Relaxed structures: MgAl2O4

In MgAl2O4, one Al atom in 20 was replaced by Zn, Ga or Cd. All runs used one cell of 70 atoms, in which the atoms and the lattice relaxed.

Zn substituting for Al in MgAl2O4 (Cmcm), 1 in 20, spin-polarized, relaxed in HSE06:
70
Lattice="6.9574 4.601 0.0027 6.9574 -4.601 -0.0027 0 -0.0055 -9.3647" pbc="T T T"
Al 6.958 -1.259 -8.683
Al 9.74 -1.259 -8.683
Al 4.161 -1.245 -8.706
Al 5.579 3.356 -8.704
Zn 8.349 3.4 -8.555
O 6.898 2.032 -8.359
O 9.8 2.032 -8.359
O 5.564 -2.483 -8.342
O 8.349 -2.505 -8.335
O 4.176 2.118 -8.339
Mg 6.947 -3.556 -7.013
O 4.158 -0.454 -7.034
O 6.958 -0.457 -7.026
O 9.739 -0.457 -7.026
O 12.54 -0.454 -7.034
Mg 2.793 1.044 -7.01
Mg 5.558 0.998 -7.028
Mg 8.349 1.014 -7.047
Mg 11.14 0.998 -7.028
O 1.391 -0.336 -6.871
O 5.566 -2.484 -5.715
O 8.349 -2.46 -5.693
O 4.174 2.117 -5.712
O 6.976 2.133 -5.697
O 9.722 2.133 -5.697
Al 4.17 -1.24 -5.373
Al 6.959 -1.23 -5.361
Al 9.739 -1.23 -5.361
Al 5.57 3.361 -5.37
Al 8.349 3.379 -5.315
O 5.572 0.005 -4.701
O 8.349 0.014 -4.678
O 11.125 0.005 -4.701
O 2.796 -0.001 -4.63
O 13.901 -0.001 -4.63
Al 5.563 -3.356 -4.006
Al 8.349 -3.346 -3.992
Al 4.177 1.245 -4.004
Al 6.952 1.232 -3.996
Al 9.746 1.232 -3.996
O 4.173 -2.117 -3.663
O 5.567 2.484 -3.661
O 6.952 -2.111 -3.65
O 9.746 -2.111 -3.65
O 8.349 2.473 -3.593
Mg 2.826 -0.969 -2.364
O 4.208 0.46 -2.356
O 12.49 0.46 -2.356
Mg 6.915 3.632 -2.361
Mg 5.575 -1.028 -2.336
Mg 8.349 -1.028 -2.314
Mg 11.123 -1.028 -2.336
O 1.391 0.442 -2.339
O 6.961 0.437 -2.342
O 9.737 0.437 -2.342
O 4.175 -2.129 -1.051
O 8.349 2.389 -1.123
O 6.965 -2.116 -1.036
O 9.732 -2.116 -1.036
O 5.565 2.472 -1.048
Al 5.574 -3.356 -0.695
Al 8.349 -3.388 -0.676
Al 4.166 1.245 -0.693
Al 6.907 1.182 -0.671
Al 9.791 1.182 -0.671
O 2.857 0.031 -0.067
O 13.841 0.031 -0.067
O 5.57 -0.027 -0.02
O 8.349 -0.02 -0.005
O 11.128 -0.027 -0.02

Zn substituting for Al in MgAl2O4 (Cmcm), 1 in 20, spin-polarized, relaxed in PBEsol:
70
Lattice="6.9807 4.6145 -0.0019 6.9807 -4.6145 0.0019 0 0.0038 -9.3848" pbc="T T T"
Al 4.179 -1.237 -8.712
Al 6.98 -1.241 -8.707
Al 9.774 -1.241 -8.707
Al 5.594 3.377 -8.714
Zn 8.377 3.379 -8.639
O 5.587 -2.479 -8.355
O 8.377 -2.501 -8.352
O 4.186 2.135 -8.357
O 6.901 2.041 -8.346
O 9.853 2.041 -8.346
Mg 6.967 -3.563 -7.056
Mg 8.377 1.026 -7.058
Mg 2.806 1.051 -7.058
O 6.982 -0.452 -7.04
O 9.771 -0.452 -7.04
O 4.177 -0.443 -7.043
O 12.577 -0.443 -7.043
Mg 5.58 1.013 -7.028
Mg 11.174 1.013 -7.028
O 1.396 -0.365 -6.935
O 5.583 -2.489 -5.729
O 8.377 -2.481 -5.719
O 4.19 2.125 -5.731
O 6.995 2.135 -5.717
O 9.758 2.135 -5.717
Al 4.184 -1.236 -5.38
Al 6.982 -1.234 -5.377
Al 9.771 -1.234 -5.377
Al 5.589 3.378 -5.382
Al 8.377 3.38 -5.336
O 6.977 -4.611 -4.668
O 2.796 0.004 -4.669
O 5.588 0.009 -4.71
O 8.377 0.011 -4.694
O 11.165 0.009 -4.71
Al 5.582 -3.364 -4.012
Al 8.377 -3.364 -4
Al 6.977 1.241 -4.003
Al 9.776 1.241 -4.003
Al 4.19 1.251 -4.014
O 4.188 -2.115 -3.663
O 6.979 -2.115 -3.659
O 9.774 -2.115 -3.659
O 5.585 2.499 -3.665
O 8.377 2.49 -3.625
O 4.209 0.458 -2.364
O 12.545 0.458 -2.364
Mg 2.813 -1 -2.32
Mg 5.589 -1.024 -2.336
Mg 8.377 -1.029 -2.324
Mg 11.165 -1.024 -2.336
O 1.396 0.441 -2.346
O 6.983 0.442 -2.349
O 9.771 0.442 -2.349
Mg 6.96 3.615 -2.322
O 8.377 2.439 -1.065
O 4.186 -2.124 -1.048
O 6.987 -2.117 -1.042
O 9.767 -2.117 -1.042
O 5.587 2.49 -1.05
Al 5.583 -3.364 -0.693
Al 8.377 -3.395 -0.675
Al 6.961 1.215 -0.677
Al 9.793 1.215 -0.677
Al 4.19 1.25 -0.695
O 2.869 0.04 -0.05
O 13.885 0.04 -0.05
O 5.59 -0.019 -0.024
O 8.377 -0.015 -0.001
O 11.163 -0.019 -0.024

Zn substituting for Al in MgAl2O4 (Cmcm), 1 in 20, spin-polarized, relaxed in r2SCAN:
70
Lattice="6.9624 4.6024 -0.0024 6.9624 -4.6024 0.0024 0 0.0049 -9.3711" pbc="T T T"
O 8.355 -0.007 -9.369
Al 4.172 -1.231 -8.699
Al 6.962 -1.237 -8.692
Al 9.747 -1.237 -8.692
Al 5.576 3.371 -8.702
Zn 8.355 3.374 -8.632
O 5.573 -2.468 -8.345
O 8.355 -2.49 -8.342
O 6.886 2.044 -8.338
O 9.824 2.044 -8.338
O 4.175 2.135 -8.347
Mg 6.948 -3.552 -7.047
O 4.166 -0.441 -7.033
O 6.964 -0.449 -7.028
O 9.746 -0.449 -7.028
O 12.544 -0.441 -7.033
Mg 5.565 1.012 -7.019
Mg 8.355 1.024 -7.045
Mg 11.145 1.012 -7.019
Mg 2.8 1.051 -7.05
O 1.392 -0.366 -6.926
O 5.568 -2.48 -5.719
O 8.355 -2.473 -5.708
O 4.18 2.123 -5.721
O 6.977 2.134 -5.707
O 9.733 2.134 -5.707
Al 4.174 -1.233 -5.373
Al 6.964 -1.232 -5.369
Al 9.746 -1.232 -5.369
Al 5.574 3.37 -5.375
Al 8.355 3.371 -5.327
O 2.788 0.002 -4.659
O 5.574 0.007 -4.699
O 8.355 0.01 -4.683
O 11.136 0.007 -4.699
O 13.922 0.002 -4.659
Al 5.568 -3.355 -4.004
Al 8.355 -3.355 -3.994
Al 4.179 1.247 -4.007
Al 6.959 1.237 -3.996
Al 9.751 1.237 -3.996
O 4.177 -2.114 -3.659
O 6.961 -2.113 -3.655
O 9.749 -2.113 -3.655
O 5.57 2.488 -3.662
O 8.355 2.479 -3.618
O 4.197 0.456 -2.36
O 12.513 0.456 -2.36
Mg 2.81 -0.995 -2.329
Mg 5.575 -1.021 -2.336
Mg 8.355 -1.025 -2.325
Mg 11.135 -1.021 -2.336
O 1.392 0.44 -2.341
O 6.965 0.443 -2.343
O 9.744 0.443 -2.343
Mg 6.938 3.608 -2.331
O 8.355 2.429 -1.061
O 4.176 -2.122 -1.044
O 6.969 -2.112 -1.039
O 9.741 -2.112 -1.039
O 5.572 2.48 -1.046
Al 5.571 -3.355 -0.694
Al 8.355 -3.381 -0.678
Al 4.176 1.248 -0.696
Al 6.936 1.208 -0.674
Al 9.774 1.208 -0.674
O 2.86 0.041 -0.048
O 5.577 -0.017 -0.02
O 11.133 -0.017 -0.02
O 13.85 0.041 -0.048

Zn substituting for Al in MgAl2O4 (Cmcm), 1 in 20, spin-polarized, relaxed in r2SCAN+rVV10:
70
Lattice="6.9487 4.5934 -0.0027 6.9487 -4.5934 0.0027 0 0.0054 -9.3528" pbc="T T T"
O 8.338 -0.006 -9.35
Al 4.163 -1.228 -8.682
Al 6.948 -1.234 -8.675
Al 9.729 -1.234 -8.675
Al 5.566 3.366 -8.684
Zn 8.338 3.368 -8.617
O 5.561 -2.465 -8.326
O 8.338 -2.486 -8.324
O 6.873 2.039 -8.32
O 9.804 2.039 -8.32
O 4.167 2.129 -8.329
Mg 6.935 -3.542 -7.032
O 4.157 -0.439 -7.019
O 6.95 -0.447 -7.015
O 9.727 -0.447 -7.015
O 12.519 -0.439 -7.019
Mg 5.554 1.013 -7.004
Mg 8.338 1.025 -7.034
Mg 11.123 1.013 -7.004
Mg 2.794 1.051 -7.035
O 1.39 -0.365 -6.915
O 5.557 -2.475 -5.709
O 8.338 -2.469 -5.7
O 4.171 2.118 -5.711
O 6.963 2.128 -5.698
O 9.714 2.128 -5.698
Al 4.165 -1.229 -5.362
Al 6.95 -1.228 -5.358
Al 9.727 -1.228 -5.358
Al 5.563 3.364 -5.365
Al 8.338 3.365 -5.318
O 2.783 0.003 -4.652
O 5.563 0.009 -4.691
O 8.338 0.01 -4.674
O 11.114 0.009 -4.691
O 13.894 0.003 -4.652
Al 5.557 -3.349 -3.996
Al 8.338 -3.35 -3.987
Al 4.171 1.244 -3.999
Al 6.945 1.235 -3.988
Al 9.732 1.235 -3.988
O 4.169 -2.108 -3.65
O 5.56 2.486 -3.653
O 6.947 -2.107 -3.646
O 9.73 -2.107 -3.646
O 8.338 2.477 -3.61
O 4.189 0.455 -2.355
O 12.488 0.455 -2.355
Mg 2.803 -0.996 -2.322
Mg 5.564 -1.022 -2.33
Mg 8.338 -1.027 -2.322
Mg 11.113 -1.022 -2.33
O 1.39 0.439 -2.338
O 6.952 0.441 -2.339
O 9.725 0.441 -2.339
Mg 6.925 3.598 -2.325
O 8.338 2.428 -1.06
O 4.167 -2.117 -1.043
O 6.954 -2.107 -1.038
O 9.722 -2.107 -1.038
O 5.561 2.477 -1.046
Al 8.338 -3.376 -0.676
Al 5.559 -3.349 -0.692
Al 4.169 1.244 -0.694
Al 6.924 1.205 -0.673
Al 9.753 1.205 -0.673
O 2.853 0.04 -0.048
O 5.565 -0.018 -0.021
O 11.112 -0.018 -0.021
O 13.824 0.04 -0.048

Ga substituting for Al in MgAl2O4 (Cmcm), 1 in 20, relaxed in PBEsol:
70
Lattice="6.9746 4.6059 0.001 6.9746 -4.6059 -0.001 0 -0.002 -9.3868" pbc="T T T"
Al 4.196 -1.241 -8.708
Al 6.977 -1.243 -8.706
Al 9.762 -1.243 -8.706
Al 5.569 3.364 -8.707
Ga 8.37 3.357 -8.658
O 5.584 -2.487 -8.356
O 8.37 -2.497 -8.356
O 4.181 2.119 -8.355
O 6.925 2.066 -8.343
O 9.814 2.066 -8.343
Mg 6.965 -3.561 -7.038
O 6.973 -0.453 -7.041
O 9.766 -0.453 -7.041
O 1.395 -0.394 -6.982
O 4.177 -0.443 -7.045
O 12.562 -0.443 -7.045
Mg 2.799 1.045 -7.037
Mg 5.578 1.015 -7.032
Mg 8.37 1.002 -7.016
Mg 11.161 1.015 -7.032
O 5.578 -2.489 -5.73
O 8.37 -2.483 -5.725
O 4.186 2.116 -5.729
O 6.98 2.122 -5.725
O 9.759 2.122 -5.725
Al 4.183 -1.239 -5.383
Al 6.973 -1.239 -5.377
Al 9.766 -1.239 -5.377
Al 5.582 3.367 -5.382
Al 8.37 3.368 -5.351
O 2.793 -0.001 -4.679
O 5.58 0 -4.699
O 8.37 0.004 -4.7
O 11.159 0 -4.699
O 13.946 -0.001 -4.679
Al 5.579 -3.365 -4.009
Al 8.37 -3.363 -4.006
Al 4.185 1.241 -4.008
Al 6.973 1.241 -4.007
Al 9.766 1.241 -4.007
O 4.185 -2.115 -3.663
O 6.974 -2.114 -3.66
O 9.765 -2.114 -3.66
O 5.58 2.491 -3.662
O 8.37 2.489 -3.652
O 4.191 0.445 -2.354
O 6.974 0.437 -2.354
O 9.765 0.437 -2.354
O 12.548 0.445 -2.354
Mg 2.794 -1.018 -2.341
Mg 5.58 -1.023 -2.347
Mg 8.37 -1.025 -2.344
Mg 11.159 -1.023 -2.347
O 1.395 0.441 -2.346
Mg 6.97 3.588 -2.34
O 8.37 2.46 -1.053
O 4.184 -2.12 -1.043
O 6.976 -2.113 -1.043
O 9.763 -2.113 -1.043
O 5.58 2.486 -1.042
Al 5.578 -3.362 -0.694
Al 8.37 -3.365 -0.691
Al 4.187 1.244 -0.693
Al 6.968 1.226 -0.692
Al 9.771 1.226 -0.692
O 2.829 0.023 -0.02
O 5.584 -0.007 -0.009
O 8.37 -0.006 -0.002
O 11.155 -0.007 -0.009
O 13.911 0.023 -0.02

Ga substituting for Al in MgAl2O4 (Cmcm), 1 in 20, relaxed in r2SCAN:
70
Lattice="6.951 4.5945 0.0015 6.951 -4.5945 -0.0015 0 -0.0031 -9.3853" pbc="T T T"
Al 4.183 -1.238 -8.706
Al 6.954 -1.239 -8.705
Al 9.729 -1.239 -8.705
Al 5.549 3.356 -8.705
Ga 8.341 3.353 -8.659
O 5.566 -2.477 -8.358
O 8.341 -2.486 -8.358
O 4.165 2.118 -8.356
O 6.903 2.069 -8.342
O 9.779 2.069 -8.342
Mg 6.942 -3.553 -7.036
O 6.95 -0.455 -7.038
O 9.733 -0.455 -7.038
O 1.39 -0.398 -6.98
O 4.164 -0.445 -7.044
O 12.518 -0.445 -7.044
Mg 2.79 1.042 -7.035
Mg 5.56 1.013 -7.033
Mg 8.341 1.001 -7.014
Mg 11.122 1.013 -7.033
O 5.559 -2.48 -5.727
O 8.341 -2.473 -5.721
O 4.172 2.114 -5.726
O 6.956 2.12 -5.72
O 9.726 2.12 -5.72
Al 4.169 -1.236 -5.382
Al 6.949 -1.236 -5.376
Al 9.733 -1.236 -5.376
Al 5.562 3.359 -5.38
Al 8.341 3.361 -5.349
O 2.784 -0.001 -4.679
O 5.561 0.001 -4.701
O 8.341 0.003 -4.703
O 11.121 0.001 -4.701
O 13.898 -0.001 -4.679
Al 5.561 -3.359 -4.009
Al 8.341 -3.357 -4.006
Al 4.171 1.236 -4.008
Al 6.95 1.235 -4.005
Al 9.732 1.235 -4.005
O 4.17 -2.117 -3.665
O 6.951 -2.115 -3.662
O 9.731 -2.115 -3.662
O 5.562 2.478 -3.663
O 8.341 2.477 -3.655
O 4.176 0.446 -2.353
O 6.95 0.439 -2.351
O 9.732 0.439 -2.351
O 12.506 0.446 -2.353
Mg 2.785 -1.017 -2.342
Mg 5.561 -1.022 -2.348
Mg 8.341 -1.023 -2.345
Mg 11.121 -1.022 -2.348
O 1.39 0.443 -2.345
Mg 6.947 3.577 -2.34
O 8.341 2.449 -1.051
O 4.171 -2.118 -1.04
O 6.952 -2.111 -1.04
O 9.73 -2.111 -1.04
O 5.56 2.476 -1.038
Al 5.559 -3.356 -0.694
Al 8.341 -3.356 -0.692
Al 4.172 1.239 -0.692
Al 6.944 1.223 -0.69
Al 9.738 1.223 -0.69
O 2.819 0.022 -0.021
O 5.565 -0.009 -0.011
O 8.341 -0.008 -0.004
O 11.118 -0.009 -0.011
O 13.863 0.022 -0.021

Cd substituting for Al in MgAl2O4 (Cmcm), 1 in 20, spin-polarized, relaxed in HSE06:
70
Lattice="6.9883 4.6166 0.0045 6.9883 -4.6166 -0.0045 0 -0.0093 -9.3962" pbc="T T T"
Al 4.228 -1.265 -8.744
Al 6.999 -1.264 -8.729
Al 9.772 -1.264 -8.729
Al 5.555 3.352 -8.74
Cd 8.386 3.379 -8.561
O 5.62 -2.49 -8.383
O 8.386 -2.529 -8.381
O 6.811 1.959 -8.36
O 9.96 1.959 -8.36
O 4.164 2.126 -8.379
O 4.164 -0.456 -7.069
O 12.608 -0.456 -7.069
Mg 6.957 -3.526 -7.034
O 6.986 -0.486 -7.048
O 9.786 -0.486 -7.048
Mg 5.583 0.979 -7.028
Mg 8.386 0.953 -6.968
Mg 11.189 0.979 -7.028
Mg 2.827 1.091 -7.03
O 1.398 -0.257 -6.79
O 5.586 -2.492 -5.736
O 8.386 -2.457 -5.704
O 4.197 2.125 -5.732
O 7.015 2.151 -5.713
O 9.757 2.151 -5.713
Al 4.183 -1.242 -5.395
Al 6.984 -1.237 -5.371
Al 9.788 -1.237 -5.371
Al 5.601 3.374 -5.391
Al 8.386 3.389 -5.274
O 5.6 0.009 -4.736
O 8.386 0.029 -4.719
O 11.172 0.009 -4.736
O 2.817 0.002 -4.631
O 13.955 0.002 -4.631
Al 5.587 -3.366 -4.022
Al 8.386 -3.351 -4.007
Al 6.983 1.249 -4.005
Al 9.789 1.249 -4.005
Al 4.197 1.25 -4.018
O 4.194 -2.125 -3.685
O 6.982 -2.114 -3.669
O 9.79 -2.114 -3.669
O 5.59 2.491 -3.681
O 8.386 2.486 -3.613
O 1.398 0.444 -2.352
O 6.992 0.439 -2.361
O 9.78 0.439 -2.361
O 4.231 0.462 -2.378
O 12.541 0.462 -2.378
Mg 2.835 -0.974 -2.346
Mg 5.601 -1.022 -2.341
Mg 8.386 -1.019 -2.326
Mg 11.171 -1.022 -2.341
Mg 6.949 3.643 -2.342
O 4.2 -2.145 -1.063
O 7.003 -2.118 -1.059
O 9.769 -2.118 -1.059
O 8.386 2.376 -1.083
O 5.584 2.472 -1.059
Al 5.595 -3.363 -0.717
Al 8.386 -3.374 -0.71
Al 6.94 1.183 -0.678
Al 9.832 1.183 -0.678
Al 4.189 1.254 -0.712
O 5.603 -0.051 -0.05
O 11.169 -0.051 -0.05
O 2.921 0.049 -0.113
O 13.851 0.049 -0.113
O 8.386 -0.031 -0.003

Cd substituting for Al in MgAl2O4 (Cmcm), 1 in 20, spin-polarized, relaxed in PBEsol:
70
Lattice="7.0123 4.6334 0.0039 7.0123 -4.6334 -0.0039 0 -0.0081 -9.4212" pbc="T T T"
Al 4.237 -1.267 -8.763
Al 7.021 -1.262 -8.755
Al 9.809 -1.262 -8.755
Al 5.58 3.366 -8.759
Cd 8.415 3.395 -8.578
O 5.636 -2.5 -8.403
O 8.415 -2.538 -8.4
O 6.834 1.961 -8.374
O 9.996 1.961 -8.374
O 4.181 2.134 -8.399
Mg 6.978 -3.532 -7.061
O 4.176 -0.455 -7.086
O 7.01 -0.487 -7.068
O 9.82 -0.487 -7.068
O 12.653 -0.455 -7.086
Mg 2.839 1.101 -7.058
Mg 5.602 0.984 -7.038
Mg 8.415 0.964 -7.016
Mg 11.227 0.984 -7.038
O 1.402 -0.251 -6.804
O 5.605 -2.503 -5.754
O 4.212 2.13 -5.75
O 8.415 -2.474 -5.725
O 7.038 2.154 -5.733
O 9.792 2.154 -5.733
Al 4.197 -1.245 -5.409
Al 7.009 -1.24 -5.387
Al 9.82 -1.24 -5.387
Al 5.62 3.388 -5.405
Al 8.415 3.395 -5.288
O 5.617 0.01 -4.751
O 11.212 0.01 -4.751
O 2.824 0.002 -4.65
O 8.415 0.023 -4.729
O 14.005 0.002 -4.65
Al 5.607 -3.379 -4.031
Al 8.415 -3.37 -4.017
Al 4.21 1.254 -4.027
Al 7.007 1.252 -4.015
Al 9.823 1.252 -4.015
O 4.208 -2.129 -3.691
O 7.007 -2.12 -3.678
O 9.822 -2.12 -3.678
O 5.609 2.504 -3.687
O 8.415 2.495 -3.626
O 1.402 0.445 -2.359
O 7.014 0.436 -2.37
O 9.816 0.436 -2.37
O 4.241 0.461 -2.384
O 12.588 0.461 -2.384
Mg 2.834 -0.99 -2.324
Mg 5.616 -1.028 -2.347
Mg 8.415 -1.027 -2.342
Mg 11.213 -1.028 -2.347
Mg 6.984 3.643 -2.32
O 4.211 -2.146 -1.068
O 7.025 -2.122 -1.064
O 9.805 -2.122 -1.064
O 8.415 2.396 -1.089
O 5.606 2.488 -1.064
Al 5.606 -3.374 -0.717
Al 8.415 -3.389 -0.71
Al 6.981 1.2 -0.688
Al 9.848 1.2 -0.688
Al 4.211 1.259 -0.713
O 5.621 -0.048 -0.052
O 11.209 -0.048 -0.052
O 2.931 0.051 -0.111
O 13.899 0.051 -0.111
O 8.415 -0.028 -0.001

Cd substituting for Al in MgAl2O4 (Cmcm), 1 in 20, spin-polarized, relaxed in r2SCAN:
70
Lattice="6.9934 4.622 0.0044 6.9934 -4.622 -0.0044 0 -0.0092 -9.4118" pbc="T T T"
Al 4.231 -1.265 -8.756
Al 5.56 3.357 -8.751
Al 7.003 -1.261 -8.746
Al 9.781 -1.261 -8.746
Cd 8.392 3.388 -8.57
O 5.624 -2.492 -8.397
O 8.392 -2.531 -8.395
O 6.813 1.959 -8.369
O 9.971 1.959 -8.369
O 4.167 2.13 -8.393
Mg 6.958 -3.52 -7.052
O 4.165 -0.454 -7.08
O 6.991 -0.487 -7.06
O 9.793 -0.487 -7.06
O 12.619 -0.454 -7.08
Mg 5.588 0.983 -7.034
Mg 8.392 0.959 -6.999
Mg 11.196 0.983 -7.034
Mg 2.833 1.102 -7.048
O 1.399 -0.248 -6.793
O 5.59 -2.494 -5.747
O 8.392 -2.463 -5.717
O 4.201 2.128 -5.742
O 7.019 2.153 -5.725
O 9.765 2.153 -5.725
Al 4.185 -1.243 -5.405
Al 6.99 -1.237 -5.382
Al 9.794 -1.237 -5.382
Al 5.605 3.379 -5.4
Al 8.392 3.387 -5.28
O 5.603 0.009 -4.745
O 8.392 0.024 -4.725
O 11.181 0.009 -4.745
O 2.817 0.003 -4.644
O 13.967 0.003 -4.644
Al 5.592 -3.372 -4.027
Al 8.392 -3.36 -4.013
Al 6.988 1.249 -4.01
Al 9.796 1.249 -4.01
Al 4.199 1.25 -4.022
O 4.197 -2.129 -3.69
O 6.988 -2.118 -3.677
O 9.796 -2.118 -3.677
O 5.594 2.493 -3.685
O 8.392 2.485 -3.625
O 1.399 0.443 -2.357
O 6.995 0.435 -2.367
O 9.789 0.435 -2.367
O 4.231 0.459 -2.382
O 12.553 0.459 -2.382
Mg 2.829 -0.988 -2.327
Mg 5.603 -1.028 -2.345
Mg 8.392 -1.025 -2.338
Mg 11.181 -1.028 -2.345
Mg 6.962 3.634 -2.323
O 4.202 -2.146 -1.065
O 7.007 -2.121 -1.062
O 9.778 -2.121 -1.062
O 8.392 2.383 -1.087
O 5.589 2.476 -1.061
Al 5.594 -3.368 -0.719
Al 8.392 -3.377 -0.713
Al 6.958 1.194 -0.686
Al 9.826 1.194 -0.686
Al 4.197 1.254 -0.714
O 5.607 -0.05 -0.05
O 11.177 -0.05 -0.05
O 2.925 0.051 -0.112
O 13.859 0.051 -0.112
O 8.392 -0.029 -0.001

Cd substituting for Al in MgAl2O4 (Cmcm), 1 in 20, spin-polarized, relaxed in r2SCAN+rVV10:
70
Lattice="6.9803 4.6137 0.0041 6.9803 -4.6137 -0.0041 0 -0.0085 -9.3918" pbc="T T T"
Al 4.221 -1.262 -8.736
Al 6.989 -1.257 -8.727
Al 9.764 -1.257 -8.727
Al 5.552 3.352 -8.732
Cd 8.376 3.382 -8.552
O 5.611 -2.488 -8.377
O 8.376 -2.527 -8.375
O 4.161 2.126 -8.373
O 6.803 1.953 -8.348
O 9.95 1.953 -8.348
O 4.157 -0.452 -7.065
O 12.596 -0.452 -7.065
Mg 6.945 -3.512 -7.038
O 6.978 -0.484 -7.046
O 9.775 -0.484 -7.046
Mg 5.576 0.984 -7.016
Mg 8.376 0.963 -6.992
Mg 11.177 0.984 -7.016
Mg 2.827 1.102 -7.034
O 1.396 -0.247 -6.78
O 5.579 -2.49 -5.736
O 8.376 -2.46 -5.707
O 4.193 2.124 -5.732
O 7.006 2.149 -5.715
O 9.747 2.149 -5.715
Al 4.177 -1.239 -5.393
Al 6.977 -1.234 -5.371
Al 9.776 -1.234 -5.371
Al 5.595 3.375 -5.389
Al 8.376 3.383 -5.269
O 5.592 0.009 -4.736
O 8.376 0.024 -4.714
O 11.161 0.009 -4.736
O 2.811 0.002 -4.635
O 13.942 0.002 -4.635
Al 5.582 -3.366 -4.018
Al 8.376 -3.355 -4.004
Al 4.191 1.248 -4.014
Al 6.975 1.246 -4.002
Al 9.778 1.246 -4.002
O 4.189 -2.123 -3.679
O 6.975 -2.113 -3.667
O 9.778 -2.113 -3.667
O 5.583 2.491 -3.675
O 8.376 2.483 -3.614
O 1.396 0.441 -2.352
O 6.982 0.434 -2.362
O 9.77 0.434 -2.362
O 4.222 0.457 -2.377
O 12.531 0.457 -2.377
Mg 2.823 -0.989 -2.321
Mg 5.591 -1.028 -2.339
Mg 8.376 -1.025 -2.336
Mg 11.161 -1.028 -2.339
Mg 6.949 3.625 -2.317
O 4.192 -2.14 -1.064
O 6.992 -2.116 -1.061
O 9.76 -2.116 -1.061
O 8.376 2.382 -1.087
O 5.58 2.473 -1.06
Al 5.582 -3.362 -0.717
Al 8.376 -3.373 -0.711
Al 6.945 1.19 -0.684
Al 9.808 1.19 -0.684
Al 4.19 1.251 -0.713
O 5.597 -0.049 -0.052
O 11.156 -0.049 -0.052
O 2.918 0.051 -0.11
O 13.835 0.051 -0.11
O 8.376 -0.028 -0.001
